Relaxed structures: TaAs

In TaAs, a fraction x of the Ta atoms was replaced by Nb. Every composition used one cell of 8 atoms with 4 of these sites, and the atoms and the lattice relaxed.

TaAs (I41md), relaxed in rev-vdW-DF2 (VASP):
{"group": "I4_1md", "cell": {"a": 3.458, "c": 11.673}, "sites": [["As", "4a", 0, 0, 0.4177], ["Ta", "4a", 0, 0, 0.9996]]}

TaAs (I41md), relaxed in MS-B86bl (VASP):
{"group": "I4_1md", "cell": {"a": 3.44, "c": 11.599}, "sites": [["As", "4a", 0, 0, 0.4177], ["Ta", "4a", 0, 0, 0.9996]]}

TaAs (I41md), relaxed in B3LYP (our DFT code):
{"group": "I4_1md", "cell": {"a": 3.472, "c": 11.857}, "sites": [["As", "4a", 0, 0, 0.4173], ["Ta", "4a", 0, 0, 0]]}

Ta3NbAs4 (C2), relaxed in HSE06 (our DFT code):
{"group": "C2", "cell": {"a": 4.859, "b": 11.655, "c": 4.859, "beta": 90.12}, "sites": [["As", "2a", 0, 0.4176, 0], ["As", "2b", 0, 0.9176, 0.5], ["As", "4c", 0.249, 0.6675, 0.7503], ["Nb", "2a", 0, 0.0001, 0], ["Ta", "2b", 0, 0.4992, 0.5], ["Ta", "4c", 0.2488, 0.2499, 0.7495]]}

Ta3NbAs4 (C2), relaxed in B3LYP (our DFT code):
{"group": "C2", "cell": {"a": 4.913, "b": 11.866, "c": 4.913, "beta": 90.1}, "sites": [["As", "2a", 0, 0.4172, 0], ["As", "2b", 0, 0.9172, 0.5], ["As", "4c", 0.2488, 0.6674, 0.75], ["Nb", "2a", 0, 0.0003, 0], ["Ta", "2b", 0, 0.4994, 0.5], ["Ta", "4c", 0.2487, 0.2501, 0.7496]]}

TaNbAs2 (Pc), relaxed in rev-vdW-DF2 (VASP):
{"group": "Pc", "cell": {"a": 4.894, "b": 4.895, "c": 6.334, "beta": 112.72}, "sites": [["As", "2a", 0.0834, 0.1252, 0.1645], ["As", "2a", 0.5812, 0.3752, 0.6645], ["Nb", "2a", 0.9989, 0.3746, 0.5002], ["Ta", "2a", 0.502, 0.1245, 0.0015]]}

TaNbAs2 (Pc), relaxed in MS-B86bl (VASP):
{"group": "Pc", "cell": {"a": 4.874, "b": 4.874, "c": 6.3, "beta": 112.76}, "sites": [["As", "2a", 0.4191, 0.375, 0.3356], ["As", "2a", 0.9164, 0.125, 0.8355], ["Nb", "2a", 0.0012, 0.3747, 0.4998], ["Ta", "2a", 0.4979, 0.1247, 0.9984]]}

TaNbAs2 (Pc), relaxed in B3LYP (our DFT code):
{"group": "Pc", "cell": {"a": 4.916, "b": 4.917, "c": 6.426, "beta": 112.5}, "sites": [["As", "2a", 0.4185, 0.3749, 0.3347], ["As", "2a", 0.9161, 0.1249, 0.8347], ["Nb", "2a", 0.0017, 0.3747, 0.5008], ["Ta", "2a", 0.4983, 0.1247, 0.999]]}

TaNb3As4 (C2), relaxed in HSE06 (our DFT code):
{"group": "C2", "cell": {"a": 4.862, "b": 11.66, "c": 4.862, "beta": 90.09}, "sites": [["As", "2a", 0, 0.4176, 0], ["As", "2b", 0, 0.9176, 0.5], ["As", "4c", 0.2491, 0.1677, 0.7498], ["Nb", "2b", 0, 0.5002, 0.5], ["Nb", "4c", 0.2489, 0.7496, 0.7504], ["Ta", "2a", 0, 0.9992, 0]]}

TaNb3As4 (C2), relaxed in B3LYP (our DFT code):
{"group": "C2", "cell": {"a": 4.919, "b": 11.884, "c": 4.919, "beta": 90.09}, "sites": [["As", "2a", 0, 0.4175, 0], ["As", "2b", 0, 0.9175, 0.5], ["As", "4c", 0.2489, 0.6673, 0.2501], ["Nb", "2a", 0, 0.0005, 0], ["Nb", "4c", 0.2488, 0.2498, 0.2503], ["Ta", "2b", 0, 0.4995, 0.5]]}

NbAs (I41md), relaxed in rev-vdW-DF2 (VASP):
{"group": "I4_1md", "cell": {"a": 3.463, "c": 11.702}, "sites": [["As", "4a", 0, 0, 0.4178], ["Nb", "4a", 0, 0, 0.9995]]}

NbAs (I41md), relaxed in MS-B86bl (VASP):
{"group": "I4_1md", "cell": {"a": 3.452, "c": 11.646}, "sites": [["As", "4a", 0, 0, 0.4179], ["Nb", "4a", 0, 0, 0.9994]]}

NbAs (I41md), relaxed in B3LYP (our DFT code):
{"group": "I4_1md", "cell": {"a": 3.48, "c": 11.896}, "sites": [["As", "4a", 0, 0, 0.4174], ["Nb", "4a", 0, 0, 0.9999]]}
